Computed properties of Zr5S2Se6Te2 (P3m1)

This crystal was modelled from Hf5S2Se6Te2 (P3m1; itself made from HfSe2 by substitution) by replacing Hf by Zr.

The DFT code relaxed the cell in rVV10, with the DFT code's soft PAW datasets, plane waves to 420 eV, Gaussian smearing of 0.1 eV. That geometry also served for the hybrid HSE06. A copy was also relaxed with r2SCAN+rVV10.

Computing times, on virtual CPUs of a shared AMD EPYC server
Method | k-points | One run
rVV10 | 9×9×1 | 47 s on 1 CPU
r2SCAN+rVV10 | 9×9×1 | 28 s on 2 CPUs
HSE06 | 9×9×1 | 74 s on 8 CPUs
One run is the wall time to compute the 15-atom cell from scratch, at fixed geometry with those k-points, plus any analysis of its bands, orbitals and charges, which differs between methods.

The formation energy's elemental references include the S8 molecule. HSE06 tends to make a metal's bands too wide and its moments too large, so a GGA is often nearer to measurement. The density of states is a broadened average over interpolated bands, and can be 20% or more from the value at the Fermi level itself. The geometry comes from the rVV10 functional, which tends to make lattice constants too large, by up to about 3%.

The crystal is trigonal (P3m1). Its primitive cell in POSCAR format:
Zr5S2Se6Te2
1.0
3.8306 0 0
-1.9153 3.3174 0
0 0 31.2536
S Se Te Zr
2 6 2 5
Direct
0 0 0.3506
0.6667 0.3333 0.2566
0.6667 0.3333 0.0522
0 0 0.5417
0.6667 0.3333 0.4463
0.6667 0.3333 0.6438
0 0 0.95
0.6667 0.3333 0.8547
0 0 0.1522
0 0 0.7435
0.3333 0.6667 0.001
0.3333 0.6667 0.2148
0.3333 0.6667 0.3944
0.3333 0.6667 0.5926
0.3333 0.6667 0.8054

Method | Formation energy (eV/atom) | Volume per atom (Å³) | Bulk modulus (GPa) | Density of states within 0.4 eV of E_F (states/eV per atom)
rVV10 | −1.295 | 26.48 | 34 | 0.27
HSE06 | n/a | n/a | n/a | 0.15
r2SCAN+rVV10 | −1.527 | 26.08 | 33 | 0.21

It has no band gap in rVV10, and the states at the Fermi level are mainly Zr d. It has none in HSE06 either.

At 0 K, rVV10 finds no imaginary vibration at the zone centre.